Crystal record: ZrPd4AuZn2 (R-3m)

ZrPd4AuZn2 was modelled from TiPd4AuZn2 (R-3m; itself made from TiPd2Zn by substitution) by replacing Ti by Zr.

The DFT code relaxed the cell in PBE, with the DFT code's soft PAW datasets, plane waves to 420 eV, Gaussian smearing of 0.1 eV. A copy was also relaxed with the machine-learned potential PET-MAD-S 1.6.

Computing times, on virtual CPUs of a shared Intel Xeon (Granite Rapids) server
Method | k-points | One run
PBE | 9×9×9 | 2.1 min on 1 CPU
PET-MAD-S 1.6 | n/a | under 1 s on 1 CPU
One run is the wall time to compute the 8-atom cell from scratch, at fixed geometry with those k-points, plus any analysis of its bands, orbitals and charges, which differs between methods.

A machine-learned potential finds that this structure, once disturbed, distorts and gains at least 40 meV per atom. The density of states is a broadened average over interpolated bands, and can be 20% or more from the value at the Fermi level itself.

The crystal is trigonal (R-3m). Its primitive cell in fractional coordinates:
a, b, c = 4.507, 4.507, 7.814 Å; α, β, γ = 106.76°, 106.76°, 60°
Zr 0.5 0.5 0.5
Zn 0.2516 0.2516 0.7547
Zn 0.7484 0.7484 0.2453
Pd 0.6208 0.6208 0.8623
Pd 0.3792 0.3792 0.1377
Pd 0.1256 0.1256 0.3768
Pd 0.8744 0.8744 0.6232
Au 0 0 0

Property | PBE | PET-MAD-S 1.6
Formation energy (eV/atom) | −0.501 | −0.527
Volume per atom (Å³) | 16.20 | 15.81
Density of states at E_F (states/eV per atom) | 0.55 | n/a

It has no band gap in PBE.

At 0 K, PET-MAD-S 1.6 finds it unstable against strain.